Relaxed structures: Ba2Au4Ga3Sb

In Ba2Au4Ga3Sb, one Sb atom in 4 was replaced by Ge, As or Sn. All runs used one cell of 40 atoms, in which the atoms and the lattice relaxed.

Ba2Au4Ga3Sb (P-4m2), relaxed in r2SCAN:
{"group": "P-4m2", "cell": {"a": 4.775, "c": 10.474}, "sites": [["Au", "1a", 0, 0, 0], ["Au", "1b", 0.5, 0.5, 0], ["Au", "2g", 0, 0.5, 0.6426], ["Ba", "2g", 0, 0.5, 0.2454], ["Ga", "1c", 0.5, 0.5, 0.5], ["Ga", "2g", 0, 0.5, 0.8903], ["Sb", "1d", 0, 0, 0.5]]}

Ba2Au4Ga3Sb (P-4m2), relaxed in PBEsol:
{"group": "P-4m2", "cell": {"a": 4.711, "c": 10.417}, "sites": [["Au", "1a", 0, 0, 0], ["Au", "1b", 0.5, 0.5, 0], ["Au", "2g", 0, 0.5, 0.6414], ["Ba", "2g", 0, 0.5, 0.2449], ["Ga", "1c", 0.5, 0.5, 0.5], ["Ga", "2g", 0, 0.5, 0.8881], ["Sb", "1d", 0, 0, 0.5]]}

Ba2Au4Ga3Sb (P-4m2), relaxed in HSE06:
{"group": "P-4m2", "cell": {"a": 4.792, "c": 10.475}, "sites": [["Au", "1a", 0, 0, 0], ["Au", "1b", 0.5, 0.5, 0], ["Au", "2g", 0, 0.5, 0.643], ["Ba", "2g", 0, 0.5, 0.247], ["Ga", "1c", 0.5, 0.5, 0.5], ["Ga", "2g", 0, 0.5, 0.8916], ["Sb", "1d", 0, 0, 0.5]]}

Ge substituting for Sb in Ba2Au4Ga3Sb (P-4m2), 1 in 4, relaxed in r2SCAN:
{"group": "I-4m2", "cell": {"a": 9.545, "c": 20.737}, "sites": [["Au", "2c", 0, 0.5, 0.25], ["Au", "2d", 0, 0.5, 0.75], ["Au", "4e", 0, 0, 0.2509], ["Au", "8h", 0.2491, 0.2509, 0.25], ["Au", "8i", 0, 0.2364, 0.0673], ["Au", "8i", 0, 0.2515, 0.57], ["Ba", "8i", 0, 0.2484, 0.8737], ["Ba", "8i", 0, 0.2501, 0.3741], ["Ga", "8g", 0.2459, 0.2459, 0], ["Ga", "8i", 0, 0.2501, 0.695], ["Ga", "8i", 0, 0.2506, 0.1938], ["Ge", "2a", 0, 0, 0], ["Sb", "2b", 0, 0, 0.5], ["Sb", "4f", 0, 0.5, 0.0019]]}

Ge substituting for Sb in Ba2Au4Ga3Sb (P-4m2), 1 in 4, relaxed in PBEsol:
{"group": "I-4m2", "cell": {"a": 9.427, "c": 20.591}, "sites": [["Au", "2c", 0, 0.5, 0.25], ["Au", "2d", 0, 0.5, 0.75], ["Au", "4e", 0, 0, 0.2506], ["Au", "8h", 0.2492, 0.2508, 0.25], ["Au", "8i", 0, 0.2373, 0.0671], ["Au", "8i", 0, 0.2515, 0.5694], ["Ba", "8i", 0, 0.2483, 0.8739], ["Ba", "8i", 0, 0.25, 0.3737], ["Ga", "8g", 0.2471, 0.2471, 0], ["Ga", "8i", 0, 0.2502, 0.694], ["Ga", "8i", 0, 0.2504, 0.1928], ["Ge", "2a", 0, 0, 0], ["Sb", "2b", 0, 0, 0.5], ["Sb", "4f", 0, 0.5, 0.0022]]}

Ge substituting for Sb in Ba2Au4Ga3Sb (P-4m2), 1 in 4, relaxed in HSE06:
{"group": "I-4m2", "cell": {"a": 9.573, "c": 20.773}, "sites": [["Au", "2c", 0, 0.5, 0.25], ["Au", "2d", 0, 0.5, 0.75], ["Au", "4e", 0, 0, 0.2511], ["Au", "8h", 0.2493, 0.2507, 0.25], ["Au", "8i", 0, 0.2371, 0.0679], ["Au", "8i", 0, 0.2516, 0.57], ["Ba", "8i", 0, 0.2483, 0.8744], ["Ba", "8i", 0, 0.2501, 0.375], ["Ga", "8g", 0.2455, 0.2455, 0], ["Ga", "8i", 0, 0.2499, 0.6953], ["Ga", "8i", 0, 0.2508, 0.1944], ["Ge", "2a", 0, 0, 0], ["Sb", "2b", 0, 0, 0.5], ["Sb", "4f", 0, 0.5, 0.0018]]}

As substituting for Sb in Ba2Au4Ga3Sb (P-4m2), 1 in 4, relaxed in r2SCAN:
{"group": "I-4m2", "cell": {"a": 9.555, "c": 20.761}, "sites": [["As", "2a", 0, 0, 0], ["Au", "2c", 0, 0.5, 0.25], ["Au", "2d", 0, 0.5, 0.75], ["Au", "4e", 0, 0, 0.2495], ["Au", "8h", 0.2498, 0.2502, 0.25], ["Au", "8i", 0, 0.2441, 0.0685], ["Au", "8i", 0, 0.25, 0.5714], ["Ba", "8i", 0, 0.2455, 0.8749], ["Ba", "8i", 0, 0.2514, 0.373], ["Ga", "8g", 0.2493, 0.2493, 0], ["Ga", "8i", 0, 0.25, 0.1942], ["Ga", "8i", 0, 0.2505, 0.6957], ["Sb", "2b", 0, 0, 0.5], ["Sb", "4f", 0, 0.5, 0.5002]]}

As substituting for Sb in Ba2Au4Ga3Sb (P-4m2), 1 in 4, relaxed in PBEsol:
{"group": "I-4m2", "cell": {"a": 9.418, "c": 20.67}, "sites": [["As", "2a", 0, 0, 0], ["Au", "2c", 0, 0.5, 0.25], ["Au", "2d", 0, 0.5, 0.75], ["Au", "4e", 0, 0, 0.2496], ["Au", "8h", 0.2495, 0.2505, 0.25], ["Au", "8i", 0, 0.243, 0.0677], ["Au", "8i", 0, 0.2502, 0.5706], ["Ba", "8i", 0, 0.2462, 0.8743], ["Ba", "8i", 0, 0.2512, 0.3728], ["Ga", "8g", 0.2494, 0.2494, 0], ["Ga", "8i", 0, 0.2502, 0.1928], ["Ga", "8i", 0, 0.2502, 0.6945], ["Sb", "2b", 0, 0, 0.5], ["Sb", "4f", 0, 0.5, 0.0002]]}

As substituting for Sb in Ba2Au4Ga3Sb (P-4m2), 1 in 4, relaxed in HSE06:
{"group": "I-4m2", "cell": {"a": 9.585, "c": 20.78}, "sites": [["As", "2a", 0, 0, 0], ["Au", "2c", 0, 0.5, 0.25], ["Au", "2d", 0, 0.5, 0.75], ["Au", "4e", 0, 0, 0.2493], ["Au", "8h", 0.2497, 0.2503, 0.25], ["Au", "8i", 0, 0.2444, 0.0688], ["Au", "8i", 0, 0.2498, 0.5716], ["Ba", "8i", 0, 0.2454, 0.8757], ["Ba", "8i", 0, 0.2515, 0.3737], ["Ga", "8g", 0.2494, 0.2494, 0], ["Ga", "8i", 0, 0.25, 0.1947], ["Ga", "8i", 0, 0.2505, 0.6963], ["Sb", "2b", 0, 0, 0.5], ["Sb", "4f", 0, 0.5, 0.5004]]}

Sn substituting for Sb in Ba2Au4Ga3Sb (P-4m2), 1 in 4, relaxed in r2SCAN:
{"group": "I-4m2", "cell": {"a": 9.556, "c": 20.874}, "sites": [["Au", "2c", 0, 0.5, 0.25], ["Au", "2d", 0, 0.5, 0.75], ["Au", "4e", 0, 0, 0.2515], ["Au", "8h", 0.2496, 0.2504, 0.25], ["Au", "8i", 0, 0.2453, 0.0709], ["Au", "8i", 0, 0.2513, 0.57], ["Ba", "8i", 0, 0.2491, 0.3739], ["Ba", "8i", 0, 0.2513, 0.872], ["Ga", "8g", 0.2456, 0.2456, 0], ["Ga", "8i", 0, 0.2498, 0.6946], ["Ga", "8i", 0, 0.2505, 0.1952], ["Sb", "2b", 0, 0, 0.5], ["Sb", "4f", 0, 0.5, 0.0014], ["Sn", "2a", 0, 0, 0]]}

Sn substituting for Sb in Ba2Au4Ga3Sb (P-4m2), 1 in 4, relaxed in PBEsol:
{"group": "I-4m2", "cell": {"a": 9.433, "c": 20.75}, "sites": [["Au", "2c", 0, 0.5, 0.25], ["Au", "2d", 0, 0.5, 0.75], ["Au", "4e", 0, 0, 0.2511], ["Au", "8h", 0.25, 0.25, 0.25], ["Au", "8i", 0, 0.2466, 0.0705], ["Au", "8i", 0, 0.2511, 0.5695], ["Ba", "8i", 0, 0.2492, 0.3734], ["Ba", "8i", 0, 0.251, 0.8722], ["Ga", "8g", 0.2468, 0.2468, 0], ["Ga", "8i", 0, 0.2501, 0.6936], ["Ga", "8i", 0, 0.2501, 0.1943], ["Sb", "2b", 0, 0, 0.5], ["Sb", "4f", 0, 0.5, 0.0013], ["Sn", "2a", 0, 0, 0]]}

Sn substituting for Sb in Ba2Au4Ga3Sb (P-4m2), 1 in 4, relaxed in HSE06:
{"group": "I-4m2", "cell": {"a": 9.589, "c": 20.887}, "sites": [["Au", "2c", 0, 0.5, 0.25], ["Au", "2d", 0, 0.5, 0.75], ["Au", "4e", 0, 0, 0.2517], ["Au", "8h", 0.2498, 0.2502, 0.25], ["Au", "8i", 0, 0.2456, 0.0713], ["Au", "8i", 0, 0.2515, 0.57], ["Ba", "8i", 0, 0.2491, 0.375], ["Ba", "8i", 0, 0.2513, 0.8727], ["Ga", "8g", 0.2452, 0.2452, 0], ["Ga", "8i", 0, 0.2497, 0.695], ["Ga", "8i", 0, 0.2507, 0.1959], ["Sb", "2b", 0, 0, 0.5], ["Sb", "4f", 0, 0.5, 0.0014], ["Sn", "2a", 0, 0, 0]]}
